Relaxed structures: TiSnPtSe6

In TiSnPtSe6, every Se atom was replaced by S or Te. Each began in the structure of TiSnPtSe6, and the atoms and the lattice relaxed within its symmetry.

TiSnPtS6 (P3m1), relaxed in optB88-vdW (VASP):
{"group": "P3m1", "cell": {"a": 3.579, "c": 16.833}, "sites": [["Pt", "1a", 0, 0, 0.6722], ["S", "1b", "1/3", "2/3", 0.0716], ["S", "1b", "1/3", "2/3", 0.4275], ["S", "1b", "1/3", "2/3", 0.7461], ["S", "1c", "2/3", "1/3", 0.2458], ["S", "1c", "2/3", "1/3", 0.5982], ["S", "1c", "2/3", "1/3", 0.9107], ["Sn", "1a", 0, 0, 0.3366], ["Ti", "1a", 0, 0, 0.9912]]}

TiSnPtTe6 (P3m1), relaxed in rVV10 (our DFT code):
{"group": "P3m1", "cell": {"a": 4.093, "c": 18.276}, "sites": [["Pt", "1a", 0, 0, 0.6677], ["Sn", "1a", 0, 0, 0.3423], ["Te", "1b", "1/3", "2/3", 0.0762], ["Te", "1b", "1/3", "2/3", 0.4461], ["Te", "1b", "1/3", "2/3", 0.7437], ["Te", "1c", "2/3", "1/3", 0.243], ["Te", "1c", "2/3", "1/3", 0.5908], ["Te", "1c", "2/3", "1/3", 0.9007], ["Ti", "1a", 0, 0, 0.9895]]}

TiSnPtTe6 (P3m1), relaxed in optB88-vdW (VASP):
{"group": "P3m1", "cell": {"a": 4.058, "c": 18.215}, "sites": [["Pt", "1a", 0, 0, 0.6671], ["Sn", "1a", 0, 0, 0.3434], ["Te", "1b", "1/3", "2/3", 0.0758], ["Te", "1b", "1/3", "2/3", 0.4469], ["Te", "1b", "1/3", "2/3", 0.7429], ["Te", "1c", "2/3", "1/3", 0.2444], ["Te", "1c", "2/3", "1/3", 0.5905], ["Te", "1c", "2/3", "1/3", 0.9001], ["Ti", "1a", 0, 0, 0.9889]]}

TiSnPtTe6 (P3m1), relaxed in HSE06+D3(BJ) (our DFT code):
{"group": "P3m1", "cell": {"a": 3.949, "c": 17.408}, "sites": [["Pt", "1a", 0, 0, 0.6701], ["Sn", "1a", 0, 0, 0.3423], ["Te", "1b", "1/3", "2/3", 0.0774], ["Te", "1b", "1/3", "2/3", 0.445], ["Te", "1b", "1/3", "2/3", 0.7477], ["Te", "1c", "2/3", "1/3", 0.2419], ["Te", "1c", "2/3", "1/3", 0.5919], ["Te", "1c", "2/3", "1/3", 0.8958], ["Ti", "1a", 0, 0, 0.9879]]}

TiSnPtS6 (P3m1), held on the lattice of TiSnPtSe6, relaxed in r2SCAN+D3(BJ) (our DFT code):
{"group": "P3m1", "cell": {"a": 3.704, "c": 17.615}, "sites": [["Pt", "1a", 0, 0, 0.6738], ["S", "1b", "1/3", "2/3", 0.0584], ["S", "1b", "1/3", "2/3", 0.4234], ["S", "1b", "1/3", "2/3", 0.7392], ["S", "1c", "2/3", "1/3", 0.2582], ["S", "1c", "2/3", "1/3", 0.6083], ["S", "1c", "2/3", "1/3", 0.9125], ["Sn", "1a", 0, 0, 0.3408], ["Ti", "1a", 0, 0, 0.9855]]}

TiSnPtS6 (P3m1), held on the lattice of TiSnPtSe6, relaxed in rVV10 (our DFT code):
{"group": "P3m1", "cell": {"a": 3.789, "c": 17.319}, "sites": [["Pt", "1a", 0, 0, 0.6711], ["S", "1b", "1/3", "2/3", 0.061], ["S", "1b", "1/3", "2/3", 0.4275], ["S", "1b", "1/3", "2/3", 0.7387], ["S", "1c", "2/3", "1/3", 0.2559], ["S", "1c", "2/3", "1/3", 0.6036], ["S", "1c", "2/3", "1/3", 0.9131], ["Sn", "1a", 0, 0, 0.3417], ["Ti", "1a", 0, 0, 0.9873]]}

TiSnPtS6 (P3m1), held on the lattice of TiSnPtSe6, relaxed in optB88-vdW (VASP):
{"group": "P3m1", "cell": {"a": 3.757, "c": 17.4}, "sites": [["Pt", "1a", 0, 0, 0.6729], ["S", "1b", "1/3", "2/3", 0.0614], ["S", "1b", "1/3", "2/3", 0.4244], ["S", "1b", "1/3", "2/3", 0.7396], ["S", "1c", "2/3", "1/3", 0.2543], ["S", "1c", "2/3", "1/3", 0.6061], ["S", "1c", "2/3", "1/3", 0.9141], ["Sn", "1a", 0, 0, 0.3393], ["Ti", "1a", 0, 0, 0.9879]]}

TiSnPtS6 (P3m1), held on the lattice of TiSnPtSe6, relaxed in HSE06+D3(BJ) (our DFT code):
{"group": "P3m1", "cell": {"a": 3.661, "c": 16.837}, "sites": [["Pt", "1a", 0, 0, 0.6724], ["S", "1b", "1/3", "2/3", 0.0643], ["S", "1b", "1/3", "2/3", 0.4256], ["S", "1b", "1/3", "2/3", 0.7405], ["S", "1c", "2/3", "1/3", 0.2537], ["S", "1c", "2/3", "1/3", 0.6043], ["S", "1c", "2/3", "1/3", 0.9115], ["Sn", "1a", 0, 0, 0.3397], ["Ti", "1a", 0, 0, 0.9879]]}
